Ca3Ag2AuPSb2 (Pm)

This crystal was derived from Ca3Ag3PAs2 (P-6; itself made from CaAgAs by substitution) by replacing As by Sb, then replacing 33.3% of the Ag by Au in an ordered pattern.

How was it computed?
We optimised the atoms and lattice with plane-wave PBEsol, keeping the symmetry. For comparison we relaxed it with the machine-learned potential PET-OMat-S and r2SCAN.

Computing times, on virtual CPUs of a shared Intel Xeon (Granite Rapids) server
Method | k-points | One run
PBEsol | 5×5×8 | 2.4 min on 1 CPU
r2SCAN | 5×5×8 | 2.7 min on 2 CPUs
PET-OMat-S | n/a | under 1 s on 1 CPU
One run is the wall time to compute the 9-atom cell from scratch, at fixed geometry with those k-points, plus any analysis of its bands, orbitals and charges, which differs between methods.

The formation energy's elemental references include orthorhombic P.

What does the calculation predict?
Formation energy (eV/atom): PBEsol gives −0.768, PET-OMat-S gives −0.722, r2SCAN gives −0.836
Volume per atom (Å³): PBEsol gives 22.05, PET-OMat-S gives 23.43, r2SCAN gives 22.93
Bulk modulus (GPa): PET-OMat-S gives 55

It has no band gap in PBEsol.

What is known of its stability?
At 0 K, PET-OMat-S finds no imaginary vibration in a supercell of 18 atoms.

Where are the atoms?
The crystal is monoclinic (Pm). Its primitive cell in extended XYZ format, in Å:
9
Lattice="3.6207 -6.2596 0 3.6388 6.27 0 0 0 4.363" pbc="T T T"
P 7.256 0.013 0
Ca 1.996 0.566 2.181
Ca 5.801 1.486 2.181
Ca 3.095 4.272 2.181
Sb 3.64 -2.086 2.181
Sb 3.632 2.108 0
Au 4.445 -3.829 0
Ag 4.667 -0.521 0
Ag 1.766 -1.956 0